Tetragonal Tl2GeTe from first principles

Tl2GeTe was built from In2GeTe (I-42d) by replacing In by Tl.

The geometry is from r2SCAN (our DFT code, 500 eV cutoff) under symmetry constraints. Values from PBEsol (our DFT code) and the machine-learned potential PET-OMat-S follow a separate relaxation.

Computing times, on virtual CPUs of a shared AMD EPYC server
Method | k-points | One run
r2SCAN (our DFT code) | 8×8×8 | 2.9 min on 1 CPU
r2SCAN (GPAW) | 8×8×8 | not given
PBEsol (our DFT code) | 8×8×8 | 2.2 min on 1 CPU
LMBJ (VASP) | 8×8×8 | not given
r2SCAN+D3(BJ) (our DFT code) | 8×8×8 | 80 s on 1 CPU
HSE06 (our DFT code) | 3×3×3 | 45 s on 2 CPUs
PET-OMat-S | n/a | under 1 s on 1 CPU
One run is the wall time to compute the 8-atom cell from scratch, at fixed geometry with those k-points, plus any analysis of its bands, orbitals and charges, which differs between methods.

The crystal is tetragonal (I-42d). Its primitive cell in extended XYZ format, in Å:
8
Lattice="-3.2628 3.2628 6.6224 3.2628 -3.2628 6.6224 3.2628 3.2628 -6.6224" pbc="T T T"
Ge 0 3.263 3.311
Ge 0 0 0
Tl 1.631 1.937 4.967
Tl 1.937 -1.631 8.278
Tl 1.631 1.326 -1.656
Tl 1.326 4.894 1.656
Te 3.263 0 3.311
Te 0 0 6.622

Tl has 2 Ge at 2.68 and 2 Te at 3.03 Å.

At 0 K, PET-OMat-S finds no imaginary vibration in a supercell of 64 atoms. In r2SCAN it is unstable against its elements.

Property | Method and value
Formation energy (eV/atom) | r2SCAN gives 0.038, PBEsol gives 0.109, PET-OMat-S gives 0.050
Volume per atom (Å³) | r2SCAN gives 35.25, PBEsol gives 34.52, PET-OMat-S gives 36.93
Bulk modulus (GPa) | PET-OMat-S gives 28

It has no band gap in r2SCAN. The hybrid r2SCANh in our DFT code has no result, as its electronic state failed the program's own checks.